Relaxed structures: MgZnSe2

The amount of Sb in MgZnSe2 was varied, by putting it in place of one Mg atom in cells of 32 and 16 atoms. In each cell the atoms and the lattice relaxed.

Sb substituting for Mg in MgZnSe2 (P63mc), 12.5% Sb, spin-polarized, relaxed in PBEsol (VASP):
{"group": "P3m1", "cell": {"a": 8.168, "c": 13.707}, "sites": [["Mg", "1b", "1/3", "2/3", 0.253], ["Mg", "3d", 0.3357, 0.1679, 0.2496], ["Mg", "3d", 0.5007, 0.0013, 0.7504], ["Sb", "1a", 0, 0, 0.7696], ["Se", "1a", 0, 0, 0.9737], ["Se", "1b", "1/3", "2/3", 0.4385], ["Se", "1c", "2/3", "1/3", 0.1777], ["Se", "1c", "2/3", "1/3", 0.6801], ["Se", "3d", 0.0015, 0.5007, 0.941], ["Se", "3d", 0.1682, 0.3365, 0.1851], ["Se", "3d", 0.1738, 0.3477, 0.6716], ["Se", "3d", 0.3355, 0.1677, 0.4392], ["Zn", "1c", "2/3", "1/3", 0.5003], ["Zn", "1c", "2/3", "1/3", 0.9987], ["Zn", "3d", 0.1669, 0.3338, 0.4925], ["Zn", "3d", 0.1715, 0.343, 0.0067]]}

Sb substituting for Mg in MgZnSe2 (P63mc), 25% Sb, spin-polarized, relaxed in PBEsol (VASP):
16
Lattice="4.0386 0 0 -2.0193 3.4975 0 0 0 28.1938" pbc="T T T"
Se 0 0 2.318
Mg 0 2.332 3.268
Se 0 2.332 5.854
Zn 0 0 6.639
Se 0 0 9.102
Sb 2.019 1.166 10.804
Se 2.019 1.166 13.714
Zn 0 0 14.527
Se 0 0 16.971
Mg 0 2.332 17.92
Se 0 2.332 20.504
Zn 0 0 21.299
Se 0 0 23.741
Mg 2.019 1.166 24.69
Se 2.019 1.166 27.274
Zn 0 0 28.07
